Monoclinic Rb2SrSnPbSe4 from first principles

Rb2SrSnPbSe4 was modelled from Rb2SrSn2Se4 (C2/m) by replacing 50% of the Sn by Pb in an ordered pattern.

How was it computed?
r2SCAN: meta-GGA DFT (our DFT code), gave the structure
HSE06: hybrid DFT (our DFT code), at the r2SCAN geometry
PBEsol: plane-wave DFT (our DFT code), relaxed for itself
PET-MAD-S 1.6: machine-learned potential, relaxed for itself

Computing times, on virtual CPUs of a shared AMD EPYC server
Method | k-points | One run
r2SCAN (our DFT code) | 6×3×6 | 2.7 min on 1 CPU
PBEsol (our DFT code) | 6×3×6 | 2 min on 1 CPU
mBJ (VASP) | 6×3×6 | not given
HISS (our DFT code) | 3×2×3 | 2 min on 1 CPU
HSE06 (our DFT code) | 3×2×3 | 1.9 min on 1 CPU
PET-MAD-S 1.6 | n/a | under 1 s on 1 CPU
One run is the wall time to compute the 9-atom cell from scratch, at fixed geometry with those k-points, plus any analysis of its bands, orbitals and charges, which differs between methods.

Spin-orbit coupling is left out of the properties listed below, though the crystal holds Pb.

Where are the atoms?
The crystal is monoclinic (Cm). Its primitive cell in extended XYZ format, in Å:
9
Lattice="0 4.2889 0 -4.1581 0 7.798 9.2283 -2.1445 -0.0171" pbc="T T T"
Se 2.426 0 1.897
Se 2.659 2.144 5.792
Se 7.665 0 1.698
Se -2.55 2.144 6.171
Rb -0.089 0 4.246
Rb 5.233 2.144 3.514
Sr 9.18 2.144 -0.016
Pb 1.69 0 7.429
Sn 3.294 2.144 0.375

What does the calculation predict?
Band gap (eV): r2SCAN gives 1.15, HSE06 gives 1.39, PBEsol gives 0.83
Formation energy (eV/atom): r2SCAN gives −1.246, PBEsol gives −1.050, PET-MAD-S 1.6 gives −1.250
Volume per atom (Å³): r2SCAN gives 34.26, PBEsol gives 32.91, PET-MAD-S 1.6 gives 34.27
Bulk modulus (GPa): PBEsol gives 21, PET-MAD-S 1.6 gives 20
Harmonic-mean electron mass (m_e): r2SCAN gives 0.349, PBEsol gives 0.305
Shear modulus (GPa): PBEsol gives 10, PET-MAD-S 1.6 gives 10
Debye temperature from elasticity (K): PBEsol gives 145, PET-MAD-S 1.6 gives 146

In r2SCAN the gap is nearly direct; the valence edge is mainly Se p.

What is known of its stability?
At 0 K, r2SCAN finds no imaginary vibration at the zone centre.